Relaxed structures: HfTi3N4

Biaxial strain was applied to HfTi3N4 in the (100) plane. Positive strain is tensile. Indices refer to the conventional cell of the ordered crystal (C2/m). On the cubic axes of the simpler crystal in which Ti and Hf aren't told apart, (100) is of the type {111}. The atoms and the rest of the lattice relaxed, so that the only stress is the imposed one.

HfTi3N4 (C2/m), relaxed in PBEsol (VASP):
{"group": "C2/m", "cell": {"a": 10.047, "b": 3.039, "c": 10.508, "beta": 99.94}, "sites": [["Hf", "4i", 0.1233, 0, 0.4313], ["N", "2b", 0, 0.5, 0], ["N", "2d", 0, 0.5, 0.5], ["N", "4i", 0.0012, 0, 0.7581], ["N", "4i", 0.2463, 0, 0.6322], ["N", "4i", 0.2498, 0, 0.1212], ["Ti", "4i", 0.1251, 0.5, 0.1802], ["Ti", "4i", 0.1254, 0, 0.9387], ["Ti", "4i", 0.129, 0.5, 0.6986]]}

HfTi3N4 (C2/m), -2.4% biaxial strain in the (100) plane, relaxed in PBEsol (VASP):
{"group": "C2/m", "cell": {"a": 10.219, "b": 2.967, "c": 10.256, "beta": 99.56}, "sites": [["Hf", "4i", 0.1241, 0, 0.4323], ["N", "2b", 0, 0.5, 0], ["N", "2d", 0, 0.5, 0.5], ["N", "4i", 0.0008, 0, 0.7579], ["N", "4i", 0.2455, 0, 0.6327], ["N", "4i", 0.2498, 0.5, 0.8783], ["Ti", "4i", 0.1252, 0.5, 0.1798], ["Ti", "4i", 0.1254, 0, 0.9386], ["Ti", "4i", 0.1271, 0.5, 0.6975]]}

HfTi3N4 (C2/m), -1.2% biaxial strain in the (100) plane, relaxed in PBEsol (VASP):
{"group": "C2/m", "cell": {"a": 10.131, "b": 3.003, "c": 10.382, "beta": 99.75}, "sites": [["Hf", "4i", 0.1238, 0, 0.4319], ["N", "2b", 0, 0.5, 0], ["N", "2d", 0, 0.5, 0.5], ["N", "4i", 0.0009, 0, 0.758], ["N", "4i", 0.2459, 0, 0.6325], ["N", "4i", 0.25, 0, 0.1215], ["Ti", "4i", 0.1252, 0.5, 0.18], ["Ti", "4i", 0.1254, 0, 0.9387], ["Ti", "4i", 0.128, 0.5, 0.6981]]}

HfTi3N4 (C2/m), +1.2% biaxial strain in the (100) plane, relaxed in PBEsol (VASP):
{"group": "C2/m", "cell": {"a": 9.966, "b": 3.076, "c": 10.634, "beta": 100.13}, "sites": [["Hf", "4i", 0.1229, 0, 0.4308], ["N", "2b", 0, 0.5, 0], ["N", "2d", 0, 0.5, 0.5], ["N", "4i", 0.0015, 0, 0.7582], ["N", "4i", 0.2467, 0, 0.632], ["N", "4i", 0.2495, 0, 0.121], ["Ti", "4i", 0.1249, 0.5, 0.1803], ["Ti", "4i", 0.1255, 0, 0.9388], ["Ti", "4i", 0.1298, 0.5, 0.6992]]}

HfTi3N4 (C2/m), +2.4% biaxial strain in the (100) plane, relaxed in PBEsol (VASP):
{"group": "C2/m", "cell": {"a": 9.887, "b": 3.112, "c": 10.76, "beta": 100.31}, "sites": [["Hf", "4i", 0.1223, 0, 0.4302], ["N", "2b", 0, 0.5, 0], ["N", "2d", 0, 0.5, 0.5], ["N", "4i", 0.0018, 0, 0.7583], ["N", "4i", 0.2472, 0, 0.6318], ["N", "4i", 0.2492, 0, 0.1207], ["Ti", "4i", 0.1248, 0.5, 0.1805], ["Ti", "4i", 0.1254, 0, 0.9389], ["Ti", "4i", 0.1307, 0.5, 0.7]]}

HfTi3N4 (C2/m), +2.4% biaxial strain in the (100) plane, other dimensions held, relaxed in PBEsol (VASP):
{"group": "C2/m", "cell": {"a": 10.054, "b": 3.112, "c": 10.76, "beta": 100.18}, "sites": [["Hf", "4i", 0.1221, 0, 0.4303], ["N", "2b", 0, 0.5, 0], ["N", "2d", 0, 0.5, 0.5], ["N", "4i", 0.0022, 0, 0.7579], ["N", "4i", 0.2478, 0, 0.6315], ["N", "4i", 0.2489, 0, 0.1209], ["Ti", "4i", 0.1243, 0.5, 0.1799], ["Ti", "4i", 0.1258, 0, 0.9388], ["Ti", "4i", 0.1316, 0.5, 0.7001]]}
